Crystal record: Cr4AlSnC2 (P-6m2)

Cr4AlSnC2 was built from Cr4AlGeC2 (P-6m2; itself made from Cr2AlC by substitution) by replacing Ge by Sn.

How was it computed?
The geometry is from PBEsol (VASP, 520 eV cutoff) under symmetry constraints. Single-point runs followed with LAK (VASP). Values from the machine-learned potential PET-OMat-S follow a separate relaxation.

Computing times, on virtual CPUs of a shared server
Method | k-points | One run
PBEsol (VASP) | 14×14×3 | 2.4 min on 4 CPUs
LAK (VASP) | 14×14×3 | 5.2 min on 4 CPUs
PET-OMat-S | n/a | under 1 s on 1 CPU
One run is the wall time to compute the 8-atom cell from scratch, at fixed geometry with those k-points, plus any analysis of its bands, orbitals and charges, which differs between methods.

The density of states is a broadened average over interpolated bands, and can be 20% or more from the value at the Fermi level itself. The formation energy's elemental references include diamond-cubic C. The spins were started parallel, and another order may lie lower.

Where are the atoms?
The crystal is hexagonal (P-6m2). Its primitive cell in extended XYZ format, in Å:
8
Lattice="2.9213 0 0 -1.4607 2.5299 0 0 0 12.5738" pbc="T T T"
C 0 0 3.074
C 0 0 9.499
Al 1.461 0.843 0
Cr 0 1.687 2.059
Cr 1.461 0.843 8.501
Cr 1.461 0.843 4.073
Cr 0 1.687 10.515
Sn 0 1.687 6.287

What is known of its stability?
At 0 K, PET-OMat-S finds no imaginary vibration in a supercell of 32 atoms.

What does the calculation predict?
Property | PBEsol | PET-OMat-S | LAK
Formation energy (eV/atom) | −0.090 | −0.064 | n/a
Spin moment per atom (μB) | 0.12 | n/a | 0.66
Volume per atom (Å³) | 11.62 | 12.03 | n/a
Bulk modulus (GPa) | n/a | 142 | n/a
Density of states at E_F (states/eV per atom) | 0.94 | n/a | 0.44

It has no band gap in PBEsol, and the states at the Fermi level are mainly Cr d.